Relaxed structures: FeF2

Shear strain was applied to FeF2 between [110] and [001]. The strain is the decrease of the right angle between them, in hundredths of a radian. Only the atoms relaxed in the strained cells.

FeF2 (P42/mnm), +1.12% shear strain between [110] and [001], spin-polarized, relaxed in PBE:
{"group": "C2/m", "cell": {"a": 6.685, "b": 6.685, "c": 3.355, "beta": 90.64}, "sites": [["F", "4h", 0, 0.2016, 0.5], ["F", "4i", 0.2016, 0.5, 0.0018], ["Fe", "2a", 0, 0, 0], ["Fe", "2d", 0, 0.5, 0.5]]}

FeF2 (P42/mnm), +2.25% shear strain between [110] and [001], spin-polarized, relaxed in PBE:
{"group": "C2/m", "cell": {"a": 6.685, "b": 6.685, "c": 3.355, "beta": 91.29}, "sites": [["F", "4h", 0, 0.2016, 0.5], ["F", "4i", 0.2016, 0.5, 0.0036], ["Fe", "2a", 0, 0, 0], ["Fe", "2d", 0, 0.5, 0.5]]}

FeF2 (P42/mnm), +3.38% shear strain between [110] and [001], spin-polarized, relaxed in PBE:
{"group": "C2/m", "cell": {"a": 6.686, "b": 6.685, "c": 3.355, "beta": 91.94}, "sites": [["F", "4h", 0, 0.2016, 0.5], ["F", "4i", 0.2017, 0.5, 0.0054], ["Fe", "2a", 0, 0, 0], ["Fe", "2d", 0, 0.5, 0.5]]}
